Relaxed structures: WIr

Films of WIr with (100) faces were cut to different thicknesses. Each has the bulk's composition, and bare surfaces. The in-plane lattice was held at the bulk's, and all atoms relaxed.

The (100) surface of WIr (Pmma), 4.4 Å film, relaxed in r2SCAN (VASP):
4
Lattice="2.7736 0 0 0 4.8343 0 0 0 15.2203" pbc="T T F"
Ir 1.387 3.288 6.545
W 0 0.821 6.614
W 0 4.013 8.607
Ir 1.387 1.547 8.675

The (100) surface of WIr (Pmma), 4.4 Å film, relaxed in PBEsol (VASP):
4
Lattice="2.7613 0 0 0 4.8108 0 0 0 15.2203" pbc="T T F"
W 0 0.817 6.608
Ir 1.381 3.27 6.555
W 0 3.994 8.613
Ir 1.381 1.541 8.665

The (100) surface of WIr (Pmma), 6.7 Å film, relaxed in r2SCAN (VASP):
6
Lattice="2.7736 0 0 0 4.8343 0 0 0 17.4407" pbc="T T F"
Ir 1.387 3.29 6.542
W 0 0.823 6.583
Ir 1.387 1.562 8.72
W 0 3.986 8.72
W 0 0.823 10.858
Ir 1.387 3.29 10.898

The (100) surface of WIr (Pmma), 6.7 Å film, relaxed in PBEsol (VASP):
6
Lattice="2.7613 0 0 0 4.8108 0 0 0 17.4407" pbc="T T F"
W 0 0.82 6.584
Ir 1.381 3.275 6.553
Ir 1.381 1.554 8.72
W 0 3.963 8.72
W 0 0.82 10.857
Ir 1.381 3.275 10.888

The (100) surface of WIr (Pmma), 8.9 Å film, relaxed in r2SCAN (VASP):
8
Lattice="2.7736 0 0 0 4.8343 0 0 0 19.661" pbc="T T F"
Ir 1.387 3.272 6.516
W 0 0.817 6.601
W 0 4.005 8.642
Ir 1.387 1.55 8.724
Ir 1.387 3.285 10.937
W 0 0.829 11.019
Ir 1.387 1.562 13.145
W 0 4.017 13.06

The (100) surface of WIr (Pmma), 8.9 Å film, relaxed in PBEsol (VASP):
8
Lattice="2.7613 0 0 0 4.8108 0 0 0 19.661" pbc="T T F"
Ir 1.381 3.263 6.536
W 0 0.818 6.606
Ir 1.381 1.546 8.729
W 0 3.984 8.657
Ir 1.381 3.265 10.932
W 0 0.827 11.004
Ir 1.381 1.548 13.125
W 0 3.993 13.055

The (100) surface of WIr (Pmma), 11.1 Å film, relaxed in r2SCAN (VASP):
10
Lattice="2.7736 0 0 0 4.8343 0 0 0 21.8814" pbc="T T F"
Ir 1.387 3.284 6.516
W 0 0.824 6.586
Ir 1.387 1.562 8.709
W 0 3.996 8.668
W 0 0.825 10.941
Ir 1.387 3.285 10.941
Ir 1.387 1.562 13.173
W 0 3.996 13.213
W 0 0.824 15.296
Ir 1.387 3.284 15.365

The (100) surface of WIr (Pmma), 11.1 Å film, relaxed in PBEsol (VASP):
10
Lattice="2.7613 0 0 0 4.8108 0 0 0 21.8814" pbc="T T F"
Ir 1.381 3.272 6.54
W 0 0.822 6.595
Ir 1.381 1.555 8.719
W 0 3.974 8.684
W 0 0.821 10.941
Ir 1.381 3.262 10.941
Ir 1.381 1.555 13.163
W 0 3.974 13.197
W 0 0.822 15.287
Ir 1.381 3.272 15.341
